Relaxed structures: Au4ZnGe

Films of Au4ZnGe with (010) faces were cut to different thicknesses. Each has the bulk's composition, and bare surfaces. Indices refer to the conventional cell of the ordered crystal (Fddd). The in-plane lattice was held at the bulk's, and all atoms relaxed.

The (010) surface of Au4ZnGe (Fddd), 4.5 Å film, relaxed in PBEsol:
12
Lattice="6.265 0 0 -3.1325 7.3467 0 0 0 15.2603" pbc="T T F"
Au 0.069 1.421 6.41
Au 3.063 5.926 6.41
Au 3.058 1.455 6.458
Zn 1.566 3.673 6.53
Au 0.075 5.891 6.458
Ge -1.566 3.673 6.602
Zn 0 0 8.73
Ge 3.132 0 8.658
Au 4.774 2.218 8.802
Au -1.641 5.129 8.802
Au 1.497 2.253 8.851
Au 1.635 5.094 8.851

The (010) surface of Au4ZnGe (Fddd), 6.7 Å film, relaxed in PBEsol:
18
Lattice="6.265 0 0 -3.1325 7.3467 0 0 0 17.4855" pbc="T T F"
Au 3.052 1.446 6.445
Ge -1.566 3.673 6.404
Au 0.081 5.901 6.445
Au 0.103 1.431 6.485
Zn 1.566 3.673 6.498
Au 3.029 5.915 6.485
Zn 0 0 8.743
Ge 3.132 0 8.743
Au 4.715 2.276 8.677
Au -1.582 5.071 8.677
Au 1.55 2.276 8.809
Au 1.582 5.071 8.809
Au -0.103 1.431 11.001
Au 3.213 1.446 11.041
Zn -1.566 3.673 10.988
Au -0.081 5.901 11.041
Au 3.236 5.915 11.001
Ge 1.566 3.673 11.081

The (010) surface of Au4ZnGe (Fddd), 8.9 Å film, relaxed in PBEsol:
24
Lattice="6.265 0 0 -3.1325 7.3467 0 0 0 19.7108" pbc="T T F"
Au 0.034 1.418 6.405
Au 3.102 1.48 6.439
Ge -1.566 3.673 6.441
Zn 1.566 3.673 6.433
Au 0.031 5.867 6.439
Au 3.099 5.929 6.405
Zn 0 0 8.68
Ge 3.132 0 8.742
Au 1.522 2.259 8.716
Au 4.732 2.284 8.737
Au -1.6 5.063 8.737
Au 1.61 5.088 8.716
Au -0.034 1.39 10.974
Au 3.176 1.415 10.995
Zn -1.566 3.673 11.031
Ge 1.566 3.673 10.969
Au -0.044 5.932 10.995
Au 3.166 5.957 10.974
Ge 0 0 13.27
Zn 3.132 0 13.278
Au 1.597 2.194 13.271
Au 4.665 2.255 13.306
Au -1.532 5.091 13.306
Au 1.535 5.153 13.271
